Relaxed structures: ScCl3

Sheets with different numbers of (0001) layers were taken from layered ScCl3, stacked as in the bulk. Each sheet stands free in vacuum, and its atoms and in-plane lattice relaxed.

ScCl3 (R-3), relaxed in PBE+D3(BJ) (VASP):
{"group": "R-3", "cell": {"a": 6.345, "c": 17.631}, "sites": [["Cl", "18f", 0.0005, 0.3555, 0.9197], ["Sc", "6c", 0, 0, 0.3335]]}

A sheet of ScCl3 (R-3), 1 layer, relaxed in PBE+D3(BJ) (VASP):
8
Lattice="6.3598 0 0 -3.1799 5.5077 0 0 0 15.8332" pbc="T T F"
Cl 2.275 0 6.491
Cl -1.138 1.97 6.491
Cl 2.042 3.537 6.491
Sc 3.18 1.836 7.917
Sc 0 3.672 7.917
Cl 4.085 0 9.343
Cl 1.138 1.97 9.343
Cl -2.042 3.537 9.343

A sheet of ScCl3 (R-3), 1 layer, relaxed in LDA (CP2K):
8
Lattice="6.19 0 0 -3.095 5.3607 0 0 0 15.8332" pbc="T T F"
Cl 2.184 0 6.516
Cl -1.092 1.891 6.516
Cl 2.003 3.47 6.516
Sc 3.095 1.787 7.917
Sc 0 3.574 7.917
Cl 4.006 0 9.317
Cl 1.092 1.891 9.317
Cl -2.003 3.47 9.317

A sheet of ScCl3 (R-3), 2 layers, relaxed in PBE+D3(BJ) (VASP):
16
Lattice="6.3513 0 0 -3.1757 5.5004 0 0 0 21.7101" pbc="T T F"
Cl -1.134 1.966 6.467
Cl 2.04 3.535 6.467
Cl -0.906 5.5 6.467
Sc 3.176 1.833 7.892
Sc 0 3.667 7.895
Cl 4.091 0.001 9.312
Cl 1.131 1.957 9.312
Cl 4.305 3.542 9.312
Cl -0.915 1.832 12.398
Cl 2.047 3.792 12.398
Cl -1.131 5.377 12.398
Sc 0 0 13.818
Sc 0 3.667 13.815
Cl 0.906 1.834 15.243
Cl -2.04 3.798 15.243
Cl 1.134 5.368 15.243

A sheet of ScCl3 (R-3), 2 layers, relaxed in LDA (CP2K):
16
Lattice="6.1909 0 0 -3.0955 5.3615 0 0 0 21.7101" pbc="T T F"
Cl -1.091 1.892 6.639
Cl 2.003 3.471 6.639
Cl -0.912 5.36 6.639
Sc 3.095 1.787 8.037
Sc 0 3.574 8.04
Cl 4.009 0.002 9.438
Cl 1.092 1.888 9.438
Cl 4.185 3.471 9.438
Cl -0.914 1.785 12.272
Cl 2.006 3.677 12.272
Cl -1.092 5.26 12.272
Sc 0 0 13.673
Sc 0 3.574 13.67
Cl 0.912 1.788 15.071
Cl -2.003 3.678 15.071
Cl 1.091 5.257 15.071

A sheet of ScCl3 (R-3), 4 layers, relaxed in PBE+D3(BJ) (VASP):
32
Lattice="6.347 0 0 -3.1735 5.4967 0 0 0 33.4637" pbc="T T F"
Cl -1.132 1.963 6.466
Cl 2.04 3.535 6.466
Cl -0.907 5.496 6.466
Sc 3.173 1.832 7.892
Sc 0 3.664 7.895
Cl 4.09 0.002 9.312
Cl 1.13 1.954 9.312
Cl 4.301 3.541 9.312
Cl -0.917 1.83 12.374
Cl 2.048 3.787 12.374
Cl -1.13 5.376 12.374
Sc 0 0 13.794
Sc 0 3.664 13.789
Cl 0.918 1.835 15.209
Cl -2.043 3.784 15.209
Cl 1.126 5.374 15.209
Cl 2.048 0.123 18.255
Cl 5.217 1.712 18.255
Cl 2.256 3.662 18.255
Sc 0 0 19.67
Sc 3.173 1.832 19.675
Cl 4.304 0.12 21.089
Cl 1.126 1.709 21.089
Cl 4.091 3.667 21.089
Cl -1.127 1.955 24.152
Cl 2.044 3.543 24.152
Cl -0.917 5.495 24.152
Sc 3.173 1.832 25.569
Sc 0 3.664 25.572
Cl 4.081 0.001 26.998
Cl 1.134 1.962 26.998
Cl 4.306 3.534 26.998

A sheet of ScCl3 (R-3), 4 layers, relaxed in LDA (CP2K):
32
Lattice="6.1922 0 0 -3.0961 5.3626 0 0 0 33.4637" pbc="T T F"
Cl -1.091 1.892 6.887
Cl 2.003 3.472 6.887
Cl -0.913 5.361 6.887
Sc 3.096 1.788 8.285
Sc 0 3.575 8.288
Cl 4.01 0.002 9.685
Cl 1.093 1.889 9.685
Cl 4.185 3.472 9.685
Cl -0.914 1.784 12.518
Cl 2.008 3.678 12.518
Cl -1.094 5.262 12.518
Sc 0 0 13.92
Sc 0 3.575 13.914
Cl 0.914 1.791 15.316
Cl -2.003 3.675 15.316
Cl 1.088 5.259 15.316
Cl 2.008 0.103 18.148
Cl 5.099 1.687 18.148
Cl 2.182 3.572 18.148
Sc 0 0 19.544
Sc 3.096 1.788 19.55
Cl 4.19 0.1 20.946
Cl 1.088 1.684 20.946
Cl 4.011 3.578 20.946
Cl -1.089 1.891 23.779
Cl 2.003 3.474 23.779
Cl -0.914 5.361 23.779
Sc 3.096 1.788 25.176
Sc 0 3.575 25.179
Cl 4.009 0.001 26.576
Cl 1.093 1.89 26.576
Cl 4.187 3.471 26.576
